Li8P2IBr (P2/m)

Li8P2IBr was derived from Li4PCl (R-3m; itself made from Li2S by substitution) by replacing Cl by Br, then replacing 50% of the Br by I in an ordered pattern.

Structure relaxed by PBE in the program GPAW. Also run on that structure: the hybrid PBE0 (VASP) and MS2 (VASP). Relaxed separately: the machine-learned potential PET-OMat-S.

Computing times, on virtual CPUs of a shared server
Method | k-points | One run
PBE (GPAW) | 6×4×4 | 58 s on 2 CPUs
MS2 (VASP) | 6×4×4 | not given
PBE0 (VASP) | 4×2×2 | not given
PET-OMat-S | n/a | under 1 s on 1 CPU
One run is the wall time to compute the 12-atom cell from scratch, at fixed geometry with those k-points, plus any analysis of its bands, orbitals and charges, which differs between methods.

Spin-orbit coupling is left out of the properties listed below, though the crystal holds I. The formation energy's elemental references include the Br2 molecule, the I2 molecule and orthorhombic P.

Band gap (eV): PBE gives 1.04, PBE0 gives 2.46, MS2 gives 1.49
Formation energy (eV/atom): PBE gives −0.908, PET-OMat-S gives −0.913
Volume per atom (Å³): PBE gives 20.73, PET-OMat-S gives 20.51
Bulk modulus (GPa): PBE gives 23, PET-OMat-S gives 22
Harmonic-mean electron mass (m_e): PBE gives 0.336, MS2 gives 0.380
Shear modulus (GPa): PBE gives 17, PET-OMat-S gives 16

In PBE the gap is direct in this ordered cell; the valence edge is mainly P p; the conduction edge is mainly Li s, Br s and Li p.

At 0 K, PBE finds no imaginary vibration at the zone centre.

The crystal is monoclinic (P2/m). Its primitive cell in extended XYZ format, in Å:
12
Lattice="4.333 0 0 0 -7.502 0.0158 0 2.5166 -7.6583" pbc="T T T"
Li 0 -4.85 -5.28
Li 2.167 -1.351 -5.287
Li 2.167 1.276 -7.284
Li 0 -2.491 -7.432
Li 2.167 -6.261 -0.358
Li 0 -2.495 -0.21
Li 0 -0.135 -2.362
Li 2.167 -3.634 -2.355
P 0 0 0
P 2.167 -3.751 0.008
I 2.167 1.258 -3.829
Br 0 -2.493 -3.821